Ag3In2 (P-1)

This crystal was modelled from Ag3Al2 (P-1) by replacing Al by In.

We optimised the atoms and lattice with plane-wave PBEsol in our DFT code, keeping the symmetry. For comparison we relaxed it with the hybrid HSE06 (our DFT code), the machine-learned potential PET-MAD-S 1.6 and r2SCAN (our DFT code).

Computing times, on virtual CPUs of a shared AMD EPYC server
Method | k-points | One run
PBEsol (our DFT code) | 7×6×5 | 87 s on 1 CPU
SCAN+rVV10 (VASP) | 7×6×5 | not given
r2SCAN (our DFT code) | 7×6×5 | 64 s on 2 CPUs
HISS (our DFT code) | 7×6×5 | 95 s on 8 CPUs
HSE06 (our DFT code) | 7×6×5 | 84 s on 8 CPUs
PET-MAD-S 1.6 | n/a | under 1 s on 1 CPU
One run is the wall time to compute the 10-atom cell from scratch, at fixed geometry with those k-points, plus any analysis of its bands, orbitals and charges, which differs between methods.

HSE06 tends to make a metal's bands too wide and its moments too large, so a GGA is often nearer to measurement. The density of states is a broadened average over interpolated bands, and can be 20% or more from the value at the Fermi level itself.

data_Ag3In2
_symmetry_space_group_name_H-M 'P-1'
_symmetry_Int_Tables_number 2
_cell_length_a 5.536
_cell_length_b 5.857
_cell_length_c 6.501
_cell_angle_alpha 102.84
_cell_angle_beta 99.35
_cell_angle_gamma 106.2
loop_
_atom_site_label
_atom_site_fract_x
_atom_site_fract_y
_atom_site_fract_z
In1 0.0634 0.9467 0.2238
In2 0.4532 0.7377 0.0061
Ag1 0.0851 0.4483 0.2156
Ag2 0.3256 0.3593 0.6018
Ag3 0.679 0.149 0.3976

Property | PBEsol | HSE06 | PET-MAD-S 1.6 | r2SCAN
Formation energy (eV/atom) | −0.017 | −0.027 | −0.012 | −0.006
Volume per atom (Å³) | 19.16 | 20.11 | 19.69 | 19.85
Bulk modulus (GPa) | 64 | n/a | 64 | 44
Density of states within 0.4 eV of E_F (states/eV per atom) | 0.29 | 0.26 | n/a | 0.29
Shear modulus (GPa) | 16 | n/a | 14 | 11
Debye temperature from elasticity (K) | 163 | n/a | 152 | 138

It has no band gap in PBEsol. It has none in HISS or HSE06 either.

At 0 K, PBEsol finds no imaginary vibration at the zone centre.